Relaxed structures from a DFT study of interstitial Cu in Y2O3 (Ia-3)

They can include metastable forms and reference structures, such as a clean host or a free molecule. Learned potentials proposed many of the starting structures, and made any amorphous part.

A periodic cell (CuO48Y32, charge +1), relaxed in DD-RSH-CAM:
81
Lattice="0 0 -10.6087 0 10.6087 0 10.6087 0 0" pbc="T T T"
Y 0.122 0.058 -10.555
Y 7.966 2.404 -10.603
Y 2.66 3.04 -10.603
Y 0.03 5.318 -10.605
Y 5.291 5.318 -10.599
Y 7.966 7.506 -10.603
Y 2.659 8.303 -10.602
Cu 7.942 10.306 -10.577
O 3.816 1.412 -9.553
O 6.782 3.937 -9.542
O 1.494 6.699 -9.55
O 9.157 9.23 -9.525
O 6.748 0.982 -9.211
O 9.579 1.52 -9.193
O 1.063 3.843 -9.218
O 6.357 6.787 -9.218
O 4.261 9.157 -9.239
O 3.936 4.259 -9.106
O 9.232 6.352 -9.126
O 1.407 9.562 -9.094
Y 5.312 2.668 -8.305
Y 0.022 7.956 -8.285
Y 3.012 0.014 -7.932
Y 2.319 5.321 -7.938
Y 7.607 5.319 -7.93
Y 8.345 0.043 -7.843
Y 0.018 2.688 -7.587
Y 5.317 7.986 -7.612
O 1.397 1.07 -6.777
O 9.233 4.287 -6.771
O 3.933 6.383 -6.789
O 6.703 9.594 -6.771
O 4.27 1.504 -6.692
O 6.355 3.835 -6.692
O 1.057 6.805 -6.679
O 9.577 9.146 -6.672
O 3.83 9.244 -6.351
O 9.148 1.417 -6.308
O 1.497 3.947 -6.339
O 6.794 6.713 -6.35
Y 0.029 0.018 -5.287
Y 5.294 0.019 -5.306
Y 2.661 2.327 -5.297
Y 7.965 3.043 -5.298
Y 0.017 5.327 -5.287
Y 5.306 5.328 -5.308
Y 2.661 7.625 -5.298
Y 7.965 8.316 -5.296
O 6.785 1.416 -4.283
O 3.826 3.947 -4.258
O 9.137 6.712 -4.246
O 1.493 9.243 -4.244
O 1.052 1.504 -3.903
O 9.575 3.835 -3.903
O 4.265 6.805 -3.917
O 6.354 9.146 -3.921
O 3.925 1.069 -3.817
O 6.698 4.286 -3.824
O 1.39 6.382 -3.807
O 9.229 9.594 -3.822
Y 5.304 2.688 -3.009
Y 0.005 7.984 -2.984
Y 2.308 0.015 -2.663
Y 7.59 0.042 -2.744
Y 3.004 5.32 -2.657
Y 8.323 5.32 -2.666
Y 0.01 2.668 -2.29
Y 5.301 7.955 -2.311
O 1.386 4.261 -1.489
O 6.698 6.352 -1.47
O 3.912 9.56 -1.504
O 9.184 0.989 -1.388
O 6.352 1.523 -1.401
O 4.258 3.843 -1.377
O 9.574 6.787 -1.377
O 1.059 9.155 -1.358
O 9.148 3.938 -1.054
O 6.773 9.231 -1.072
O 1.504 1.41 -1.04
O 3.827 6.699 -1.046
Y 5.188 0.06 -0.046

A periodic cell (CuO48Y32, charge +2, atomic moments summing to 0.9 μB), relaxed in r2SCAN:
81
Lattice="0 0 -10.6087 0 10.6087 0 10.6087 0 0" pbc="T T T"
Y 10.584 0.017 -10.603
O 3.821 1.344 -9.572
O 6.794 3.914 -9.571
O 1.494 6.627 -9.571
O 9.117 9.227 -9.563
O 9.56 1.49 -9.218
O 1.047 3.764 -9.248
O 9.208 6.298 -9.156
O 6.371 6.814 -9.242
O 6.671 1.004 -9.118
O 3.939 4.228 -9.115
O 4.062 8.936 -9.131
O 1.452 9.352 -8.928
Y 5.328 2.643 -8.308
Y 10.451 7.911 -8.298
Y 2.306 5.176 -8.01
Y 7.609 5.287 -7.973
Cu 2.653 7.956 -7.956
Y 8.306 0.016 -7.94
Y 3 0.127 -7.902
Y 10.587 2.659 -7.605
Y 5.464 8.001 -7.615
O 3.855 6.559 -6.984
O 1.368 1.075 -6.797
O 9.244 4.299 -6.794
O 1.244 6.976 -6.782
O 6.708 9.614 -6.757
O 4.259 1.539 -6.664
O 6.355 3.813 -6.694
O 9.545 9.098 -6.67
O 9.121 1.389 -6.341
O 1.486 3.959 -6.341
O 6.799 6.684 -6.349
O 3.812 9.285 -6.341
Y 0.001 0 -5.3
Y 5.311 0.037 -5.279
Y 2.642 2.328 -5.278
Y 7.968 3.005 -5.304
Y 5.331 5.287 -5.309
Y 10.608 5.311 -5.281
Y 7.959 8.313 -5.269
Y 2.7 7.688 -5.166
O 3.826 3.938 -4.286
O 9.133 6.694 -4.268
O 6.811 1.401 -4.239
O 1.494 9.254 -4.219
O 1.039 1.494 -3.919
O 9.598 3.84 -3.944
O 4.3 6.777 -3.948
O 6.337 9.133 -3.914
O 3.925 1.071 -3.788
O 6.681 4.295 -3.849
O 1.393 6.372 -3.827
O 9.227 9.572 -3.805
Y 5.32 2.666 -2.993
Y 10.592 7.968 -2.99
Y 2.999 5.274 -2.665
Y 8.306 5.303 -2.658
Y 2.308 0.03 -2.638
Y 7.61 -0.001 -2.645
Y 10.596 2.638 -2.309
Y 5.323 7.944 -2.313
O 9.234 1.008 -1.454
O 1.382 4.233 -1.516
O 6.688 6.339 -1.499
O 3.914 9.54 -1.477
O 6.317 1.462 -1.36
O 4.267 3.81 -1.385
O 9.578 6.779 -1.389
O 1.007 9.135 -1.355
O 9.104 3.901 -1.064
O 3.813 6.658 -1.084
O 1.481 1.365 -1.017
O 6.782 9.218 -1.035
Y 2.607 8.223 -0.138
Y 7.947 2.297 0
Y 2.664 2.975 -0.025
Y 5.307 5.303 -0.003
Y 10.604 5.266 -0.026
Y 7.957 7.598 -0.035
Y 5.308 10.6 -0.022

A periodic cell (CuO48Y32, atomic moments summing to 0.8 μB), relaxed in r2SCAN:
81
Lattice="0 0 -10.6087 0 10.6087 0 10.6087 0 0" pbc="T T T"
Y 5.315 5.279 -10.604
Y 2.677 8.274 -10.6
O 3.822 1.362 -9.568
O 6.811 3.906 -9.569
O 1.512 6.649 -9.576
O 9.144 9.189 -9.609
O 9.593 1.462 -9.277
O 1.068 3.786 -9.245
O 6.354 6.792 -9.238
O 4.277 9.108 -9.233
O 6.702 1.021 -9.144
O 3.945 4.229 -9.115
O 9.243 6.325 -9.129
O 1.39 9.544 -9.128
Y 5.323 2.622 -8.294
Y 0.024 7.924 -8.318
Y 8.327 10.556 -8.062
Y 2.332 5.28 -7.968
Y 7.614 5.316 -7.975
Y 2.989 10.595 -7.97
Y 0.017 2.642 -7.645
Y 5.323 7.956 -7.619
O 1.367 1.019 -6.803
O 9.244 4.293 -6.816
O 3.94 6.34 -6.814
O 6.678 9.597 -6.81
O 4.248 1.467 -6.679
O 6.34 3.842 -6.702
O 1.066 6.769 -6.702
O 9.61 9.067 -6.702
O 9.105 1.465 -6.488
O 1.502 3.901 -6.371
O 6.801 6.689 -6.354
O 3.792 9.202 -6.367
Cu 7.93 0.462 -5.347
Y 2.635 2.29 -5.308
Y 7.958 3.14 -5.32
Y 0.025 5.296 -5.319
Y 5.297 5.316 -5.312
Y 2.656 7.58 -5.316
Y 7.989 8.273 -5.265
Y 0.035 10.531 -5.285
Y 5.191 10.543 -5.27
O 6.681 1.467 -4.293
O 3.812 3.912 -4.272
O 9.144 6.628 -4.259
O 1.527 9.19 -4.254
O 1.035 1.455 -3.933
O 9.582 3.811 -3.932
O 4.262 6.782 -3.926
O 6.308 9.074 -3.91
O 3.897 1.036 -3.794
O 6.681 4.294 -3.816
O 1.416 6.293 -3.843
O 9.306 9.397 -3.628
Y 5.288 2.654 -2.999
Y 0.056 7.876 -2.95
Y 3.008 5.281 -2.655
Y 8.317 5.292 -2.644
Y 2.31 10.578 -2.647
Y 7.639 10.553 -2.628
Y 0.002 2.628 -2.326
Y 5.307 7.93 -2.298
O 9.238 1.026 -1.507
O 1.389 4.236 -1.504
O 6.693 6.321 -1.488
O 3.937 9.546 -1.493
O 6.356 1.474 -1.401
O 4.269 3.799 -1.376
O 9.585 6.742 -1.365
O 1.085 9.076 -1.364
O 1.502 1.356 -1.054
O 9.129 3.898 -1.05
O 3.821 6.654 -1.039
O 6.8 9.199 -1.028
Y 7.965 2.29 -0.022
Y 2.666 2.971 -0.011
Y 0.012 5.264 0.001
Y 7.973 7.577 -0.019
Y 0.019 10.577 -0.033
Y 5.309 10.598 -0.016
